Relaxed structures: PtSTe

In PtSTe, one S atom in 9 was replaced by P or As. All runs used one cell of 27 atoms, in which the atoms and the lattice relaxed.

P substituting for S in PtSTe (P3m1), 1 in 9, relaxed in PBE+D3(BJ) (VASP):
{"group": "R3m", "cell": {"a": 11.503, "c": 14.164}, "sites": [["P", "3a", 0, 0, 0.1373], ["Pt", "9b", 0.1105, 0.5553, 0.2163], ["Pt", "9b", 0.1108, 0.2215, 0.2137], ["Pt", "9b", 0.1111, 0.2222, 0.8829], ["S", "3a", 0, 0, 0.4687], ["S", "3a", 0, 0, 0.8027], ["S", "18c", 0.0011, 0.3341, 0.4676], ["Te", "9b", 0.2192, 0.1096, 0.9844], ["Te", "9b", 0.22, 0.11, 0.3141], ["Te", "9b", 0.2209, 0.1104, 0.6504]]}

As substituting for S in PtSTe (P3m1), 1 in 9, relaxed in PBE+D3(BJ) (VASP):
{"group": "R3m", "cell": {"a": 11.53, "c": 14.245}, "sites": [["As", "3a", 0, 0, 0.1322], ["Pt", "9b", 0.1074, 0.5537, 0.882], ["Pt", "9b", 0.1106, 0.5553, 0.5492], ["Pt", "9b", 0.1108, 0.2216, 0.5499], ["S", "3a", 0, 0, 0.4688], ["S", "3a", 0, 0, 0.803], ["S", "18c", 0.0001, 0.3345, 0.1352], ["Te", "9b", 0.2188, 0.1094, 0.6516], ["Te", "9b", 0.2197, 0.1098, 0.3132], ["Te", "9b", 0.2204, 0.1102, 0.9824]]}
